Crystal record: NbSnS2Se2 (Pm)

The starting structure is that of SnS2 (P-3m1), with half of the S replaced by Se and half of the Sn replaced by Nb in one ordered arrangement.

Method
We optimised the atoms and lattice with plane-wave PBE+D3(BJ), keeping the symmetry.

Computing times, on virtual CPUs of a shared Intel Xeon (Granite Rapids) server
Method | k-points | One run
PBE+D3(BJ) | 7×11×6 | 3.4 min on 2 CPUs
r2SCAN+rVV10 | 7×11×6 | 5.5 min on 1 CPU
One run is the wall time to compute the 6-atom cell from scratch, at fixed geometry with those k-points, plus any analysis of its bands, orbitals and charges, which differs between methods.

The density of states is a broadened average over interpolated bands, and can be 20% or more from the value at the Fermi level itself. The formation energy's elemental references include the S8 molecule. The k-mesh alone can make changes of about 3% in the density of states, so its trend here is hardly resolved.

Structure
The crystal is monoclinic, Pm (No. 6), with a = 5.793 Å, b = 3.594 Å, c = 6.636 Å, β = 91.2°. Its sites are S 1b (0.252, 1/2, 0.836), 1a (0.248, 0, 0.320); Se 1a (0.732, 0, 0.701), 1b (0.745, 1/2, 0.140); Nb 1a (0.048, 0, 0.007); Sn 1b (0.974, 1/2, 0.495).

Properties
Method | Formation energy (eV/atom) | Volume per atom (Å³) | Density of states at E_F (states/eV per atom)
PBE+D3(BJ) | −0.656 | 23.02 | 0.40

It has no band gap in PBE+D3(BJ).